Magnetic moments of Nd3Co11B4 (P6/mmm)

The starting structure is Materials Project mp-5568.

Method
VASP relaxed the atoms and the lattice in PBE, with PBE PAW potentials (B, Co, Nd_3), a 520 eV cutoff, Gaussian smearing of 0.1 eV and 6×6×3 k-points along the computed cell's own vectors. The spins are collinear and spin–orbit coupling is left out, so no moment has an orbital part. An atom's moment is the part within a sphere round it, so the atoms' moments needn't add up to the cell's. In a test, such moments on V to Ni lay typically 0.2 to 0.4 μB from measured ordered moments.

Computing times, on virtual CPUs of a shared server
Method | k-points | Work | Runs | Total CPU time
PBE (VASP) | 6×6×3 | 1 cell of 18 atoms, relaxed | 5 | 2.2 h
A total includes any relaxation, mostly from another method's geometry, and further runs for band edges, spin states, other properties or references, whose cells and meshes can differ.

The 4f electrons of Nd are frozen in the core, as in Nd³⁺, so no computed moment includes theirs. By Hund's rules the free ion has 3.27 μB, from spin and orbit together, and a crystal's field can lower that. The PBE formation energy is against the pure elements, each relaxed by the same method, and has no fitted corrections. In a test on known compounds, such values lay typically 0.05 eV per atom from measured enthalpies, and over 0.18 in one case of ten. It doesn't show whether the crystal is stable against other compounds.

Results
Net spin moment of the 18-atom cell, without the 4f electrons of Nd: PBE gives 7.20 μB
Formation energy: PBE gives −0.278 eV/atom
Volume: PBE gives 12.30 Å³ per atom

In PBE the state given has parallel spins, and no gap or one of under 0.1 eV. Its spins started with sizes of 2.5 μB on Co. The crystal was first relaxed from a start with parallel spins, and two other patterns of signs were then tried at that geometry. Both ended with much the same moments as the first. An order that wasn't tried may lie lower. The relaxation kept the symmetry of the atoms and their starting spins. Any distortions of under 0.02 Å were then averaged out.

Structure
The crystal is hexagonal (P6/mmm). Its 18-atom cell in extended XYZ format, in Å:
18
Lattice="5.1293 0 0 -2.5647 4.4421 0 0 0 9.7142" pbc="T T T"
B 2.565 1.481 6.317
B 0 2.961 6.317
B 0 2.961 3.397
B 2.565 1.481 3.397
Co 2.565 0 4.857
Co 1.282 2.221 4.857
Co -1.282 2.221 1.982
Co 2.565 0 1.982
Co 1.282 2.221 1.982
Co -1.282 2.221 7.732
Co 2.565 0 7.732
Co 1.282 2.221 7.732
Co 2.565 1.481 0
Co 0 2.961 0
Co -1.282 2.221 4.857
Nd 0 0 6.4
Nd 0 0 3.314
Nd 0 0 0

Spin moments in μB, without the 4f electrons of Nd, in the same order of atoms:
PBE: −0.02 −0.02 −0.02 −0.02 0.13 0.13 0.71 0.71 0.71 0.71 0.71 0.71 1.67 1.67 0.13 −0.08 −0.08 −0.16

Experiment
The measured lattice constant a is 5.129 Å (Chacon and Isnard, 2002), while PBE gives 5.129 Å. The measured lattice constant c is 9.772 Å (Chacon and Isnard, 2002), while PBE gives 9.714 Å. The measured saturation moment per atom is 0.6567 μB (quoted by Abu Elnasr et al., 2022; it includes the orbital moment).